Magnetic moments of K3NaMn2F8 (P-3m1)

The starting structure is that of Rb3NaBe2F8 (P-3m1), with Be replaced by Mn, and Rb replaced by K.

Method
VASP relaxed the atoms and the lattice in PBE+U, with PBE PAW potentials (F, Na_pv, K_sv, Mn_pv), a 520 eV cutoff, Gaussian smearing of 0.05 eV, U = 3.9 eV on Mn d and 4×4×3 k-points along the computed cell's own vectors. r2SCAN was run once at that geometry, with no U, from the same starting spins. The spins are collinear and spin–orbit coupling is left out, so no moment has an orbital part. An atom's moment is the part within a sphere round it, so the atoms' moments needn't add up to the cell's. In a test, such moments on V to Ni lay typically 0.2 to 0.4 μB from measured ordered moments. In a test, a search of spin orders like the one below ended with antiparallel spins for three in four known antiferromagnets, and with parallel ones for seven in eight ferromagnets.

Computing times, on virtual CPUs of a shared Intel Xeon server
Method | k-points | Work | Runs | Total CPU time
PBE+U (VASP) | 4×4×3 | 1 cell of 14 atoms, relaxed | 5 | 2.2 h
r2SCAN (VASP) | 4×4×3 | 1 cell of 14 atoms, fixed geometry | 1 | 32 min
A total includes any relaxation, mostly from another method's geometry, and further runs for band edges, spin states, other properties or references, whose cells and meshes can differ.

A machine-learned potential finds that the relaxed structure, once disturbed, distorts and gains about 53 meV per atom or more. The PBE+U formation energy is against the pure elements, each relaxed by the same method but with no U on Mn. It includes the fitted corrections of Wang et al. (2021) that the Materials Project uses: −0.462 eV for each F and −1.668 eV for each Mn. In a test on known compounds, such values lay typically 0.05 eV per atom from measured enthalpies, and over 0.18 in one case of ten. It doesn't show whether the crystal is stable against other compounds.

Results
Net spin moment of the 14-atom cell: PBE+U gives 10.00 μB, r2SCAN gives 10.00 μB
Formation energy: PBE+U gives −2.911 eV/atom
Volume: PBE+U gives 18.20 Å³ per atom

In PBE+U the state given has parallel spins, and a gap at the computed k-points. Its spins started with sizes of 5 μB on Mn. The crystal was first relaxed from a start with parallel spins, and two other patterns of signs were then tried at that geometry. The first state is the one given. The nearest other had antiparallel spins that cancel, and lay within 1 meV per atom of Mn of it, above or below. So small a difference leaves the true order open. The relaxation kept the symmetry of the atoms and their starting spins. Any distortions of under 0.02 Å were then averaged out.

Structure
The crystal is trigonal, P-3m1 (No. 164), with a = 6.153 Å, c = 7.774 Å. These and the sites are of the conventional cell, and the computed one has 14 atoms.

Element | Site | Position | Spin moment in PBE+U (μB) | Spin moment in r2SCAN (μB)
F | 6i | 0.3351, 0.1676, 0.1837 | 0.04 | 0.05
F | 2d | 1/3, 2/3, 0.4391 | 0.03 | 0.05
Na | 1a | 0, 0, 0 | 0.00 | 0.00
K | 2d | 1/3, 2/3, 0.1198 | 0.00 | 0.00
K | 1b | 0, 0, 1/2 | 0.00 | 0.00
Mn | 2d | 2/3, 1/3, 0.3082 | 4.61 | 4.53